Relaxed structures: TiSnS3Se

In strained TiSnS3Se, one S atom in 12 (site 1 of 3) was replaced by N, As or Sb. All runs used one cell of 24 atoms, in which the atoms and the lattice normal to the strained plane relaxed.

N substituting for S (site 1 of 3) in TiSnS3Se (P3m1), under +1.6% of biaxial strain in the (0001) plane, 1 in 12, spin-polarized, relaxed in PBE+D3(BJ):
{"group": "P3m1", "cell": {"a": 7.231, "c": 11.099}, "sites": [["N", "1a", 0, 0, 0.9141], ["S", "1a", 0, 0, 0.3764], ["S", "1c", "2/3", "1/3", 0.1204], ["S", "3d", 0.0021, 0.501, 0.3777], ["S", "3d", 0.005, 0.5025, 0.8629], ["S", "3d", 0.1691, 0.3383, 0.1354], ["Se", "1c", "2/3", "1/3", 0.6286], ["Se", "3d", 0.165, 0.3299, 0.6307], ["Sn", "1b", "1/3", "2/3", 0.0025], ["Sn", "3d", 0.3167, 0.1583, 0.9928], ["Ti", "1b", "1/3", "2/3", 0.4937], ["Ti", "3d", 0.3342, 0.1671, 0.4885]]}

Sb substituting for S (site 1 of 3) in TiSnS3Se (P3m1), under +1.6% of biaxial strain in the (0001) plane, 1 in 12, spin-polarized, relaxed in PBE+D3(BJ):
{"group": "P3m1", "cell": {"a": 7.231, "c": 11.595}, "sites": [["S", "1a", 0, 0, 0.3789], ["S", "1c", "2/3", "1/3", 0.1362], ["S", "3d", 0.0002, 0.5001, 0.3786], ["S", "3d", 0.1705, 0.3411, 0.1398], ["S", "3d", 0.5005, 0.001, 0.8756], ["Sb", "1a", 0, 0, 0.8313], ["Se", "1c", "2/3", "1/3", 0.6216], ["Se", "3d", 0.1672, 0.3344, 0.622], ["Sn", "1b", "1/3", "2/3", 0.003], ["Sn", "3d", 0.3309, 0.1654, 0.0111], ["Ti", "1b", "1/3", "2/3", 0.4818], ["Ti", "3d", 0.3319, 0.166, 0.4886]]}
